Fe4PtNi3 (C2/m)

The starting structure is that of NiFe (P4/mmm), with 1/4 of the Ni replaced by Pt in one ordered arrangement.

PBEsol: plane-wave DFT (VASP), gave the structure
PET-OMat-S: machine-learned potential, relaxed for itself

Computing times, on virtual CPUs of a shared server
Method | k-points | One run
PBEsol (VASP) | 9×9×10 | 4.1 min on 16 CPUs
PET-OMat-S | n/a | under 1 s on 1 CPU
One run is the wall time to compute the 8-atom cell from scratch, at fixed geometry with those k-points, plus any analysis of its bands, orbitals and charges, which differs between methods.

The density of states is a broadened average over interpolated bands, and can be 20% or more from the value at the Fermi level itself. The spins were started parallel, and another order may lie lower.

Property | PBEsol | PET-OMat-S
Formation energy (eV/atom) | −0.089 | −0.107
Spin moment per atom (μB) | 1.59 | n/a
Volume per atom (Å³) | 11.49 | 11.94
Bulk modulus (GPa) | n/a | 172
Density of states at E_F (states/eV per atom) | 0.62 | n/a

It has no band gap in PBEsol, and the states at the Fermi level are mainly Fe d and Ni d.

At 0 K, PET-OMat-S finds no imaginary vibration in a supercell of 64 atoms.

The crystal is monoclinic (C2/m). Its primitive cell in fractional coordinates:
a, b, c = 5.081, 5.081, 4.397 Å; α, β, γ = 107.43°, 107.43°, 59.63°
Fe 0.5 0 0
Fe 0.242 0.758 0.5
Fe 0 0.5 0
Fe 0.758 0.242 0.5
Ni 0.2466 0.2466 0.4925
Ni 0 0 0
Ni 0.7534 0.7534 0.5075
Pt 0.5 0.5 0